Relaxed structures: BaPt2

In BaPt2, one Pt atom in 16 was replaced by Fe, Cu or Pd. All runs used one cell of 24 atoms, in which the atoms and the lattice relaxed.

BaPt2 (Fd-3m), relaxed in r2SCAN:
{"group": "Fd-3m", "origin": 2, "cell": {"a": 7.989}, "sites": [["Ba", "8b", 0.125, 0.125, 0.625], ["Pt", "16c", 0, 0, 0]]}

BaPt2 (Fd-3m), relaxed in r2SCAN+rVV10:
{"group": "Fd-3m", "origin": 2, "cell": {"a": 7.944}, "sites": [["Ba", "8b", 0.125, 0.125, 0.625], ["Pt", "16c", 0, 0, 0]]}

BaPt2 (Fd-3m), relaxed in HSE06:
{"group": "Fd-3m", "origin": 2, "cell": {"a": 7.971}, "sites": [["Ba", "8b", 0.125, 0.125, 0.625], ["Pt", "16c", 0, 0, 0]]}

Fe substituting for Pt in BaPt2 (Fd-3m), 1 in 16, spin-polarized, relaxed in r2SCAN:
{"group": "R-3m", "cell": {"a": 11.373, "c": 13.674}, "sites": [["Ba", "6c", 0, 0, 0.3737], ["Ba", "18h", 0.007, 0.5035, 0.376], ["Fe", "3a", 0, 0, 0], ["Pt", "9e", 0, 0.5, 0], ["Pt", "18g", 0, 0.2497, 0.5], ["Pt", "18h", 0.0837, 0.1673, 0.1575]]}

Fe substituting for Pt in BaPt2 (Fd-3m), 1 in 16, spin-polarized, relaxed in PBEsol:
{"group": "R-3m", "cell": {"a": 11.207, "c": 13.522}, "sites": [["Ba", "6c", 0, 0, 0.3736], ["Ba", "18h", 0.0049, 0.5024, 0.3758], ["Fe", "3a", 0, 0, 0], ["Pt", "9e", 0, 0.5, 0], ["Pt", "18g", 0, 0.25, 0.5], ["Pt", "18h", 0.0832, 0.1665, 0.1584]]}

Fe substituting for Pt in BaPt2 (Fd-3m), 1 in 16, spin-polarized, relaxed in r2SCAN+rVV10:
{"group": "R-3m", "cell": {"a": 11.303, "c": 13.595}, "sites": [["Ba", "6c", 0, 0, 0.3737], ["Ba", "18h", 0.0068, 0.5034, 0.376], ["Fe", "3a", 0, 0, 0], ["Pt", "9e", 0, 0.5, 0], ["Pt", "18g", 0, 0.2498, 0.5], ["Pt", "18h", 0.0836, 0.1672, 0.1578]]}

Fe substituting for Pt in BaPt2 (Fd-3m), 1 in 16, spin-polarized, relaxed in HSE06:
{"group": "R-3m", "cell": {"a": 11.351, "c": 13.653}, "sites": [["Ba", "6c", 0, 0, 0.3744], ["Ba", "18h", 0.0066, 0.5033, 0.3756], ["Fe", "3a", 0, 0, 0], ["Pt", "9e", 0, 0.5, 0], ["Pt", "18g", 0, 0.2497, 0.5], ["Pt", "18h", 0.0837, 0.1674, 0.1598]]}

Cu substituting for Pt in BaPt2 (Fd-3m), 1 in 16, relaxed in r2SCAN:
{"group": "R-3m", "cell": {"a": 11.319, "c": 13.748}, "sites": [["Ba", "6c", 0, 0, 0.3746], ["Ba", "18h", 0.002, 0.501, 0.3753], ["Cu", "3a", 0, 0, 0], ["Pt", "9e", 0, 0.5, 0], ["Pt", "18g", 0, 0.2506, 0.5], ["Pt", "18h", 0.0827, 0.1654, 0.1625]]}

Cu substituting for Pt in BaPt2 (Fd-3m), 1 in 16, relaxed in PBEsol:
{"group": "R-3m", "cell": {"a": 11.18, "c": 13.587}, "sites": [["Ba", "6c", 0, 0, 0.3748], ["Ba", "18h", 0.0014, 0.5007, 0.3752], ["Cu", "3a", 0, 0, 0], ["Pt", "9e", 0, 0.5, 0], ["Pt", "18g", 0, 0.2506, 0.5], ["Pt", "18h", 0.0827, 0.1654, 0.1634]]}

Cu substituting for Pt in BaPt2 (Fd-3m), 1 in 16, relaxed in r2SCAN+rVV10:
{"group": "R-3m", "cell": {"a": 11.253, "c": 13.664}, "sites": [["Ba", "6c", 0, 0, 0.3745], ["Ba", "18h", 0.0018, 0.5009, 0.3753], ["Cu", "3a", 0, 0, 0], ["Pt", "9e", 0, 0.5, 0], ["Pt", "18g", 0, 0.2505, 0.5], ["Pt", "18h", 0.0827, 0.1655, 0.1625]]}

Cu substituting for Pt in BaPt2 (Fd-3m), 1 in 16, relaxed in HSE06:
{"group": "R-3m", "cell": {"a": 11.291, "c": 13.737}, "sites": [["Ba", "6c", 0, 0, 0.3752], ["Ba", "18h", 0.0021, 0.501, 0.3752], ["Cu", "3a", 0, 0, 0], ["Pt", "9e", 0, 0.5, 0], ["Pt", "18g", 0, 0.2506, 0.5], ["Pt", "18h", 0.0827, 0.1655, 0.1634]]}

Pd substituting for Pt in BaPt2 (Fd-3m), 1 in 16, relaxed in r2SCAN:
{"group": "R-3m", "cell": {"a": 11.285, "c": 13.883}, "sites": [["Ba", "6c", 0, 0, 0.3758], ["Ba", "18h", 0.0007, 0.5004, 0.625], ["Pd", "3a", 0, 0, 0], ["Pt", "9e", 0, 0.5, 0], ["Pt", "18g", 0, 0.2506, 0.5], ["Pt", "18h", 0.083, 0.166, 0.1683]]}

Pd substituting for Pt in BaPt2 (Fd-3m), 1 in 16, relaxed in PBEsol:
{"group": "R-3m", "cell": {"a": 11.151, "c": 13.713}, "sites": [["Ba", "6c", 0, 0, 0.3757], ["Ba", "18h", 0.0008, 0.5004, 0.6251], ["Pd", "3a", 0, 0, 0], ["Pt", "9e", 0, 0.5, 0], ["Pt", "18g", 0, 0.2505, 0.5], ["Pt", "18h", 0.083, 0.1659, 0.1681]]}

Pd substituting for Pt in BaPt2 (Fd-3m), 1 in 16, relaxed in r2SCAN+rVV10:
{"group": "R-3m", "cell": {"a": 11.219, "c": 13.8}, "sites": [["Ba", "6c", 0, 0, 0.3757], ["Ba", "18h", 0.0008, 0.5004, 0.625], ["Pd", "3a", 0, 0, 0], ["Pt", "9e", 0, 0.5, 0], ["Pt", "18g", 0, 0.2505, 0.5], ["Pt", "18h", 0.083, 0.166, 0.1682]]}

Pd substituting for Pt in BaPt2 (Fd-3m), 1 in 16, relaxed in HSE06:
{"group": "R-3m", "cell": {"a": 11.258, "c": 13.854}, "sites": [["Ba", "6c", 0, 0, 0.3758], ["Ba", "18h", 0.0006, 0.5003, 0.6249], ["Pd", "3a", 0, 0, 0], ["Pt", "9e", 0, 0.5, 0], ["Pt", "18g", 0, 0.2505, 0.5], ["Pt", "18h", 0.083, 0.166, 0.1684]]}
